Relaxed structures: SnSb2S2Te2

In SnSb2S2Te2, every Sb atom was replaced by As, In or Bi. Each began in the structure of SnSb2S2Te2, and the atoms and the lattice relaxed within its symmetry.

SnSb2S2Te2 (R3m), relaxed in r2SCAN+rVV10 (our DFT code):
{"group": "R3m", "cell": {"a": 4.139, "c": 40.042}, "sites": [["S", "3a", 0, 0, 0.293], ["S", "3a", 0, 0, 0.7004], ["Sb", "3a", 0, 0, 0.5832], ["Sb", "3a", 0, 0, 0.9998], ["Sn", "3a", 0, 0, 0.421], ["Te", "3a", 0, 0, 0.1296], ["Te", "3a", 0, 0, 0.873]]}

SnSb2S2Te2 (R3m), relaxed in rVV10 (our DFT code):
{"group": "R3m", "cell": {"a": 4.222, "c": 40.154}, "sites": [["S", "3a", 0, 0, 0.2928], ["S", "3a", 0, 0, 0.7011], ["Sb", "3a", 0, 0, 0.5814], ["Sb", "3a", 0, 0, 0.9999], ["Sn", "3a", 0, 0, 0.4223], ["Te", "3a", 0, 0, 0.1317], ["Te", "3a", 0, 0, 0.8708]]}

SnSb2S2Te2 (R3m), relaxed in LDA (CP2K):
{"group": "R3m", "cell": {"a": 4.112, "c": 38.48}, "sites": [["S", "3a", 0, 0, 0.2931], ["S", "3a", 0, 0, 0.7031], ["Sb", "3a", 0, 0, 0.0005], ["Sb", "3a", 0, 0, 0.5822], ["Sn", "3a", 0, 0, 0.4204], ["Te", "3a", 0, 0, 0.1305], ["Te", "3a", 0, 0, 0.8702]]}

SnAs2S2Te2 (R3m), unstable to distortion according to a learned potential, relaxed in rVV10 (our DFT code):
{"group": "R3m", "cell": {"a": 4.041, "c": 39.091}, "sites": [["As", "3a", 0, 0, 0.5836], ["As", "3a", 0, 0, 0.9977], ["S", "3a", 0, 0, 0.2933], ["S", "3a", 0, 0, 0.6978], ["Sn", "3a", 0, 0, 0.4197], ["Te", "3a", 0, 0, 0.1324], ["Te", "3a", 0, 0, 0.8756]]}

SnAs2S2Te2 (R3m), unstable to distortion according to a learned potential, relaxed in LDA (CP2K):
{"group": "R3m", "cell": {"a": 3.92, "c": 37.547}, "sites": [["As", "3a", 0, 0, 0.5859], ["As", "3a", 0, 0, 0.9978], ["S", "3a", 0, 0, 0.2935], ["S", "3a", 0, 0, 0.6986], ["Sn", "3a", 0, 0, 0.4174], ["Te", "3a", 0, 0, 0.1306], ["Te", "3a", 0, 0, 0.8762]]}

SnIn2S2Te2 (R3m), relaxed in LDA (CP2K):
{"group": "R3m", "cell": {"a": 4.023, "c": 38.3}, "sites": [["In", "3a", 0, 0, 0.4178], ["In", "3a", 0, 0, 0.9997], ["S", "3a", 0, 0, 0.2993], ["S", "3a", 0, 0, 0.7064], ["Sn", "3a", 0, 0, 0.5806], ["Te", "3a", 0, 0, 0.1259], ["Te", "3a", 0, 0, 0.8702]]}

SnBi2S2Te2 (R3m), relaxed in rVV10 (our DFT code):
{"group": "R3m", "cell": {"a": 4.295, "c": 40.552}, "sites": [["Bi", "3a", 0, 0, 0.4197], ["Bi", "3a", 0, 0, 0.999], ["S", "3a", 0, 0, 0.2975], ["S", "3a", 0, 0, 0.7073], ["Sn", "3a", 0, 0, 0.5769], ["Te", "3a", 0, 0, 0.1309], ["Te", "3a", 0, 0, 0.8687]]}

SnBi2S2Te2 (R3m), relaxed in LDA (CP2K):
{"group": "R3m", "cell": {"a": 4.182, "c": 38.948}, "sites": [["Bi", "3a", 0, 0, 0.0016], ["Bi", "3a", 0, 0, 0.5805], ["S", "3a", 0, 0, 0.2931], ["S", "3a", 0, 0, 0.7048], ["Sn", "3a", 0, 0, 0.4216], ["Te", "3a", 0, 0, 0.1304], ["Te", "3a", 0, 0, 0.8681]]}

SnAs2S2Te2 (R3m), held on the lattice of SnSb2S2Te2, relaxed in r2SCAN+rVV10 (our DFT code) (doubtful):
{"group": "R3m", "cell": {"a": 4.143, "c": 39.964}, "sites": [["As", "3a", 0, 0, 0.0018], ["As", "3a", 0, 0, 0.4095], ["S", "3a", 0, 0, 0.3047], ["S", "3a", 0, 0, 0.7038], ["Sn", "3a", 0, 0, 0.5872], ["Te", "3a", 0, 0, 0.1146], ["Te", "3a", 0, 0, 0.8784]]}

SnAs2S2Te2 (R3m), held on the lattice of SnSb2S2Te2, relaxed in rVV10 (our DFT code):
{"group": "R3m", "cell": {"a": 4.225, "c": 40.1}, "sites": [["As", "3a", 0, 0, 0.5863], ["As", "3a", 0, 0, 0.9978], ["S", "3a", 0, 0, 0.2944], ["S", "3a", 0, 0, 0.6956], ["Sn", "3a", 0, 0, 0.4178], ["Te", "3a", 0, 0, 0.1276], ["Te", "3a", 0, 0, 0.8806]]}

SnAs2S2Te2 (R3m), held on the lattice of SnSb2S2Te2, relaxed in LDA (CP2K):
{"group": "R3m", "cell": {"a": 4.116, "c": 38.424}, "sites": [["As", "3a", 0, 0, 0.5899], ["As", "3a", 0, 0, 0.9981], ["S", "3a", 0, 0, 0.2958], ["S", "3a", 0, 0, 0.6964], ["Sn", "3a", 0, 0, 0.4133], ["Te", "3a", 0, 0, 0.1234], ["Te", "3a", 0, 0, 0.8831]]}
